Relaxed structures: Li2RbPS4

In Li2RbPS4, a fraction x of the S atoms was replaced by Se. Every composition used one cell of 8 atoms with 4 of these sites, and the atoms and the lattice relaxed.

Li2RbPS4 (I-42m), relaxed in r2SCAN+D4 (our DFT code):
{"group": "I-42m", "cell": {"a": 6.563, "c": 8.243}, "sites": [["Li", "4d", 0, 0.5, 0.25], ["P", "2b", 0, 0, 0.5], ["Rb", "2a", 0, 0, 0], ["S", "8i", 0.1808, 0.1808, 0.357]]}

Li2RbPS4 (I-42m), relaxed in vdW-DF-C09 (SIESTA):
{"group": "I-42m", "cell": {"a": 6.595, "c": 8.062}, "sites": [["Li", "4d", 0, 0.5, 0.25], ["P", "2b", 0, 0, 0.5], ["Rb", "2a", 0, 0, 0], ["S", "8i", 0.1839, 0.1839, 0.3532]]}

Li2RbPSeS3 (Cm), relaxed in PBEsol (our DFT code):
{"group": "Cm", "cell": {"a": 8.261, "b": 9.263, "c": 6.198, "beta": 130.26}, "sites": [["Li", "4b", 0.4901, 0.2417, 0.5017], ["P", "2a", 0.0127, 0.5, 0.013], ["Rb", "2a", 0.4892, 0.5, 0.9762], ["S", "2a", 0.0315, 0.5, 0.3604], ["S", "4b", 0.1554, 0.3184, 0.013], ["Se", "2a", 0.1756, 0, 0.6212]]}

Li2RbPSeS3 (Cm), relaxed in r2SCAN+D4 (our DFT code):
{"group": "Cm", "cell": {"a": 8.331, "b": 9.302, "c": 6.232, "beta": 130.34}, "sites": [["Li", "4b", 0.4911, 0.2421, 0.501], ["P", "2a", 0.0126, 0.5, 0.0131], ["Rb", "2a", 0.4889, 0.5, 0.9765], ["S", "2a", 0.0322, 0.5, 0.3587], ["S", "4b", 0.1531, 0.3194, 0.0128], ["Se", "2a", 0.1781, 0, 0.6241]]}

Li2RbPSe2S2 (Fmm2), relaxed in PBEsol (our DFT code):
{"group": "Fmm2", "cell": {"a": 9.318, "b": 9.668, "c": 8.312}, "sites": [["Li", "8b", 0.25, 0.25, 0.2702], ["P", "4a", 0, 0, 0.4879], ["Rb", "4a", 0, 0, 0.9963], ["S", "8d", 0.1808, 0, 0.3469], ["Se", "8c", 0, 0.1879, 0.6408]]}

Li2RbPSe2S2 (Fmm2), relaxed in r2SCAN+D4 (our DFT code):
{"group": "Fmm2", "cell": {"a": 9.361, "b": 9.712, "c": 8.391}, "sites": [["Li", "8b", 0.25, 0.25, 0.2676], ["P", "4a", 0, 0, 0.4884], ["Rb", "4a", 0, 0, 0.9972], ["S", "8d", 0.1798, 0, 0.3496], ["Se", "8c", 0, 0.1866, 0.64]]}

Li2RbPSe2S2 (Fmm2), relaxed in vdW-DF-C09 (SIESTA):
{"group": "Fmm2", "cell": {"a": 9.343, "b": 9.819, "c": 8.178}, "sites": [["Li", "8b", 0.25, 0.25, 0.2795], ["P", "4a", 0, 0, 0.4854], ["Rb", "4a", 0, 0, 0.995], ["S", "8d", 0.1833, 0, 0.3411], ["Se", "8c", 0, 0.1903, 0.6392]]}

Li2RbPSe3S (Cm), relaxed in PBEsol (our DFT code):
{"group": "Cm", "cell": {"a": 8.423, "b": 9.678, "c": 6.267, "beta": 130.5}, "sites": [["Li", "4b", 0.4901, 0.2424, 0.4991], ["P", "2a", 0.4995, 0, 0.9873], ["Rb", "2a", 0.0145, 0, 0.0235], ["S", "2a", 0.4771, 0, 0.6407], ["Se", "2a", 0.3318, 0.5, 0.3752], ["Se", "4b", 0.3484, 0.1876, 0.9876]]}

Li2RbPSe3S (Cm), relaxed in r2SCAN+D4 (our DFT code):
{"group": "Cm", "cell": {"a": 8.503, "b": 9.721, "c": 6.302, "beta": 130.59}, "sites": [["Li", "4b", 0.0084, 0.2574, 0.5006], ["P", "2a", 0.0008, 0.5, 0.0129], ["Rb", "2a", 0.4857, 0.5, 0.9761], ["S", "2a", 0.0243, 0.5, 0.3576], ["Se", "2a", 0.1719, 0, 0.6273], ["Se", "4b", 0.1502, 0.3137, 0.0125]]}

Li2RbPSe4 (I-42m), relaxed in PBEsol (our DFT code):
{"group": "I-42m", "cell": {"a": 6.882, "c": 8.49}, "sites": [["Li", "4d", 0, 0.5, 0.25], ["P", "2b", 0, 0, 0.5], ["Rb", "2a", 0, 0, 0], ["Se", "8i", 0.1866, 0.1866, 0.3503]]}

Li2RbPSe4 (I-42m), relaxed in r2SCAN+D4 (our DFT code):
{"group": "I-42m", "cell": {"a": 6.913, "c": 8.573}, "sites": [["Li", "4d", 0, 0.5, 0.25], ["P", "2b", 0, 0, 0.5], ["Rb", "2a", 0, 0, 0], ["Se", "8i", 0.1855, 0.1855, 0.3522]]}

Li2RbPSe4 (I-42m), relaxed in vdW-DF-C09 (SIESTA):
{"group": "I-42m", "cell": {"a": 6.957, "c": 8.383}, "sites": [["Li", "4d", 0, 0.5, 0.25], ["P", "2b", 0, 0, 0.5], ["Rb", "2a", 0, 0, 0], ["Se", "8i", 0.1887, 0.1887, 0.3483]]}
